Ru2PtRh (P-6m2)

Ru2PtRh was derived from Ru2IrRh (P-6m2; itself made from Ru by substitution) by replacing Ir by Pt.

We optimised the atoms and lattice with plane-wave PBE in VASP, keeping the symmetry. For comparison we relaxed it with the machine-learned potential SevenNet-l3i5.

Computing times, on virtual CPUs of a shared server
Method | k-points | One run
PBE (VASP) | 17×17×5 | 62 s on 1 CPU
SCAN (VASP) | 17×17×5 | 4.7 min on 1 CPU
SevenNet-l3i5 | n/a | under 1 s on 1 CPU
One run is the wall time to compute the 4-atom cell from scratch, at fixed geometry with those k-points, plus any analysis of its bands, orbitals and charges, which differs between methods.

The plasma energy is the unscreened one, from the bands' slopes on the Fermi surface, which was sampled on a fine grid of its own, and not on the k-mesh. It is not the plasmon's energy, which is shifted by transitions between bands. Among metals that have been measured, Drude fits to optical data mostly come within 10% of such values for simple and noble metals. They are up to about 40% lower for transition metals and their compounds, and lower still for strongly correlated ones. The mean over directions is a root mean square. Spin-orbit coupling can matter with Pt: in tests on metals with 5d elements, it lowered the plasma energy by 5% typically and 17% at most. The product ρλ of resistivity and mean free path follows from the Fermi surface alone, which was sampled on a fine grid of its own, and not on the k-mesh. It assumes one mean free path λ for all electrons, and gives neither ρ nor λ by itself. The smaller it is, the less resistivity a thin film's or wire's surfaces add. As a guide to real films it is rough: among metals that have been measured, fits to resistivity against thickness match it for some, and are larger for most, at times tenfold. The mean over directions is a harmonic one. Spin-orbit coupling can matter with Pt: in tests on W and Pt, it raised ρλ by 10 to 25%.

{"space_group": "P-6m2 (No. 187)", "abc_angstrom": [2.744, 2.744, 8.775], "angles": [90, 90, 120], "sites": [["Ru", "2g", 0, 0, 0.2431], ["Rh", "1e", 0.6667, 0.3333, 0], ["Pt", "1f", 0.6667, 0.3333, 0.5]]}

At 0 K, SevenNet-l3i5 finds no imaginary vibration in a supercell of 64 atoms. In PBE it is unstable against its elements.

Method | Formation energy (eV/atom) | Volume per atom (Å³) | Drude plasma energy (mean over directions), in eV | Resistivity times mean free path, ρλ (mean over directions), in 10⁻¹⁶ Ω m²
PBE | 0.067 | 14.31 | 6.33 | 5.50
SevenNet-l3i5 | 0.066 | 14.44 | n/a | n/a

It has no band gap in PBE, and the states at the Fermi level are mainly Ru d and Rh d.